Crystal record: HfTi3C4 (C2/m)

The starting structure is that of HfNbC2 (R-3m), with Nb replaced by Ti and half of the Hf replaced by Ti in one ordered arrangement.

Method
Structure relaxed by r2SCAN in the program VASP. Relaxed separately: PBE (VASP) and the machine-learned potential PET-OMat-S.

Computing times, on virtual CPUs of a shared server
Method | k-points | One run
r2SCAN (VASP) | 14×14×8 | not given
r2SCAN (GPAW) | 14×14×8 | 19 min on 8 CPUs
PBE (VASP) | 14×14×8 | not given
TPSS (VASP) | 14×14×8 | not given
PET-OMat-S | n/a | under 1 s on 1 CPU
One run is the wall time to compute the 8-atom cell from scratch, at fixed geometry with those k-points, plus any analysis of its bands, orbitals and charges, which differs between methods.

The density of states is a broadened average over interpolated bands, and can be 20% or more from the value at the Fermi level itself. The formation energy's elemental references include diamond-cubic C.

Structure
{"space_group": "C2/m (No. 12)", "abc_angstrom": [10.347, 3.126, 5.412], "angles": [90, 100, 90], "sites": [["C", "4i", 0.373, 0, 0.1175], ["C", "4i", 0.1293, 0, 0.369], ["Ti", "4i", 0.7495, 0, 0.2462], ["Ti", "2a", 0, 0, 0], ["Hf", "2d", 0, 0.5, 0.5]]}

Properties
Formation energy (eV/atom): r2SCAN gives −1.042, PBE gives −0.884, PET-OMat-S gives −0.865
Volume per atom (Å³): r2SCAN gives 10.78, PBE gives 10.81, PET-OMat-S gives 10.83
Bulk modulus (GPa): PET-OMat-S gives 241
Density of states at E_F (states/eV per atom): r2SCAN gives 0.13, PBE gives 0.15

It has no band gap in r2SCAN, and the states at the Fermi level are mainly Ti d and C p.

Stability
At 0 K, PET-OMat-S finds no imaginary vibration in a supercell of 64 atoms.